Relaxed structures: In5P3Bi2

Films of In5P3Bi2 with (100) faces were cut to different thicknesses. Each has the bulk's composition, and bare surfaces. Indices refer to the conventional cell of the ordered crystal (I-4m2). On the cubic axes of the simpler crystal in which P and Bi aren't told apart, (100) is of the type {110}. The in-plane lattice was held at the bulk's, and all atoms relaxed.

The (100) surface of In5P3Bi2 (I-4m2), 4.4 Å film, relaxed in PBEsol:
20
Lattice="4.3768 0 0 0 31.2222 0 0 0 15.1884" pbc="T T F"
Bi 0 4.518 5.398
Bi 0 10.619 5.425
In 2.188 3.3 6.736
P 0 17.123 6.736
In 2.188 9.422 6.791
P 0 23.128 6.806
P 0 29.278 6.897
In 0 12.769 7.314
In 0 6.562 7.411
In 2.188 15.975 7.384
In 0 0.364 7.805
In 2.188 22.173 7.777
In 2.188 28.38 7.874
P 2.188 13.667 8.291
P 2.188 7.517 8.382
In 0 25.033 8.397
P 2.188 1.512 8.452
In 0 18.911 8.452
Bi 2.188 20.13 9.79
Bi 2.188 26.23 9.763

The (100) surface of In5P3Bi2 (I-4m2), 6.6 Å film, relaxed in PBEsol:
30
Lattice="4.3768 0 0 0 31.2222 0 0 0 17.3767" pbc="T T F"
Bi 0 4.851 6.011
Bi 0 10.941 6.017
P 0 16.742 6.373
P 0 23.436 6.365
P 0 30.107 6.385
In 2.188 3.299 6.928
In 2.188 9.391 6.945
In 2.188 22.221 6.943
In 2.188 28.873 6.924
In 2.188 15.538 6.962
In 0 0.035 8.688
P 2.188 1.478 8.688
In 0 6.068 8.688
P 2.188 7.552 8.688
In 0 12.195 8.688
P 2.188 13.652 8.688
In 0 17.839 8.688
Bi 2.188 19.871 8.688
In 0 24.508 8.688
Bi 2.188 26.532 8.688
In 2.188 3.299 10.448
In 2.188 9.391 10.432
In 2.188 15.538 10.415
In 2.188 22.221 10.434
In 2.188 28.873 10.453
P 0 16.742 11.004
P 0 23.436 11.012
P 0 30.107 10.992
Bi 0 4.851 11.366
Bi 0 10.941 11.359

The (100) surface of In5P3Bi2 (I-4m2), 8.8 Å film, relaxed in PBEsol:
40
Lattice="4.3768 0 0 0 31.2222 0 0 0 19.5651" pbc="T T F"
P 0 23.628 5.666
P 0 16.498 5.925
In 2.188 22.398 6.185
Bi 0 10.531 6.416
P 0 30.467 6.609
Bi 0 4.803 6.769
In 2.188 15.478 6.802
In 2.188 29.172 6.929
In 2.188 9.287 7.74
In 2.188 3.334 7.828
In 0 18.197 7.825
Bi 2.188 20.051 7.84
In 0 24.805 7.928
Bi 2.188 26.634 8.268
In 0 12.363 8.674
P 2.188 13.797 8.69
In 0 0.024 9.039
In 0 6.165 9.344
P 2.188 1.392 9.427
P 2.188 7.589 9.601
P 0 23.2 9.965
P 0 17.003 10.138
In 2.188 21.776 10.221
In 2.188 15.635 10.526
In 2.188 27.974 10.891
P 0 29.408 10.875
Bi 0 11.022 11.297
In 2.188 9.194 11.637
In 2.188 2.586 11.74
Bi 0 4.44 11.726
In 0 18.945 11.737
In 0 24.898 11.825
In 0 13.561 12.636
Bi 2.188 20.414 12.796
In 0 31.089 12.763
P 2.188 14.856 12.957
Bi 2.188 26.142 13.149
In 0 6.787 13.38
P 2.188 0.887 13.64
P 2.188 8.017 13.899
